Relaxed structures: ScInAl2N4

Films of ScInAl2N4 with (110) faces were cut to different thicknesses. Each has the bulk's composition, and bare surfaces. Indices refer to the conventional cell of the ordered crystal (Imma). On the cubic axes of the simpler crystal in which Sc and In aren't told apart, (110) is of the type {100}. The in-plane lattice was held at the bulk's, and all atoms relaxed.

ScInAl2N4 (Imma), relaxed in PBEsol (VASP):
{"group": "Imma", "cell": {"a": 6.093, "b": 6.145, "c": 8.623}, "sites": [["Al", "4a", 0, 0, 0], ["Al", "4d", 0.25, 0.25, 0.75], ["In", "4c", 0.25, 0.25, 0.25], ["N", "8h", 0, 0.023, 0.76], ["N", "8i", 0.2376, 0.25, 0.9903], ["Sc", "4b", 0, 0, 0.5]]}

The (110) surface of ScInAl2N4 (Imma), 4.3 Å film, relaxed in PBEsol (VASP):
16
Lattice="6.1079 -0.0001 0 -0.0214 6.1079 0 0 0 15.3626" pbc="T T F"
In 0.818 2.236 6.49
N 5.236 3.749 6.533
N 2.493 0.705 6.617
N 5.273 0.689 6.6
Sc 0.782 5.291 6.576
N 2.472 3.78 6.668
Al 3.863 5.288 6.744
Al 3.887 2.218 6.767
Al 2.36 0.698 8.618
Al 5.399 0.711 8.596
N 0.836 5.41 8.695
N 3.869 5.42 8.746
N 0.817 2.067 8.83
N 3.865 2.092 8.763
Sc 2.353 3.725 8.787
In 5.406 3.75 8.873

The (110) surface of ScInAl2N4 (Imma), 6.5 Å film, relaxed in PBEsol (VASP):
24
Lattice="6.1079 -0.0001 0 -0.0214 6.1079 0 0 0 17.5258" pbc="T T F"
In 0.824 2.229 6.452
N 5.225 3.741 6.514
N 2.487 0.705 6.641
N 2.461 3.777 6.588
Sc 0.822 5.321 6.594
N 5.285 0.696 6.679
Al 3.856 5.309 6.73
Al 3.874 2.188 6.766
N 0.856 5.392 8.733
N 3.851 5.412 8.708
Al 2.359 0.692 8.763
Al 5.413 0.692 8.763
N 0.846 2.081 8.818
N 3.841 2.101 8.792
Sc 2.348 3.746 8.763
In 5.402 3.746 8.763
N 5.541 0.689 10.847
Al 0.841 2.184 10.796
Al 0.823 5.304 10.76
N 2.231 0.679 10.885
Sc 3.875 2.172 10.932
N 2.236 3.716 10.938
N 5.58 3.751 11.012
In 3.873 5.263 11.073

The (110) surface of ScInAl2N4 (Imma), 8.7 Å film, relaxed in PBEsol (VASP):
32
Lattice="6.1079 -0.0001 0 -0.0214 6.1079 0 0 0 19.6891" pbc="T T F"
In 0.823 2.229 6.431
N 5.222 3.742 6.487
N 2.483 0.702 6.633
N 2.451 3.783 6.597
Sc 0.821 5.322 6.592
N 5.293 0.691 6.663
Al 3.856 5.306 6.721
Al 3.875 2.185 6.762
Al 5.443 0.701 8.742
N 3.855 2.106 8.745
In 5.422 3.739 8.738
N 3.863 5.418 8.696
Al 2.338 0.699 8.762
N 0.836 2.083 8.84
Sc 2.318 3.721 8.763
N 0.839 5.393 8.763
N 2.236 0.688 10.849
N 5.546 0.703 10.927
Al 0.846 2.185 10.927
Sc 3.869 2.176 10.926
N 2.248 3.707 10.944
Al 0.838 5.291 10.947
N 5.56 3.727 10.993
In 3.876 5.279 10.951
Al 2.327 3.727 12.927
Al 5.448 3.719 12.969
N 0.828 5.14 13.026
Sc 5.475 0.684 13.097
N 0.849 2.33 13.056
N 3.93 2.309 13.092
N 3.88 5.08 13.202
In 2.382 0.676 13.258

The (110) surface of ScInAl2N4 (Imma), 10.8 Å film, relaxed in PBEsol (VASP):
40
Lattice="6.1079 -0.0001 0 -0.0214 6.1079 0 0 0 21.8523" pbc="T T F"
In 0.825 2.23 6.43
N 5.221 3.743 6.486
N 2.485 0.703 6.633
N 2.451 3.782 6.597
Sc 0.825 5.323 6.593
N 5.296 0.695 6.672
Al 3.858 5.307 6.72
Al 3.876 2.184 6.765
In 5.425 3.738 8.73
N 3.86 5.416 8.685
Al 2.342 0.699 8.758
Al 5.449 0.7 8.763
N 0.846 2.09 8.84
N 3.849 2.112 8.753
Sc 2.32 3.721 8.763
N 0.85 5.385 8.759
N 2.231 0.68 10.844
N 5.539 0.69 10.861
Al 0.84 2.206 10.926
Sc 3.894 2.206 10.926
Al 0.829 5.26 10.926
In 3.883 5.26 10.926
N 2.249 3.722 10.992
N 5.557 3.733 11.009
N 0.834 2.322 13.012
In 2.363 0.675 13.122
Sc 5.468 0.692 13.089
N 3.938 2.301 13.099
Al 2.338 3.712 13.09
Al 5.446 3.714 13.094
N 0.808 5.136 13.093
N 3.907 5.105 13.167
Al 3.912 2.228 15.088
Al 3.908 5.214 15.132
N 2.492 3.718 15.181
N 5.302 3.709 15.219
N 5.337 0.63 15.255
Sc 0.834 5.197 15.259
N 2.566 0.669 15.367
In 0.855 2.183 15.422
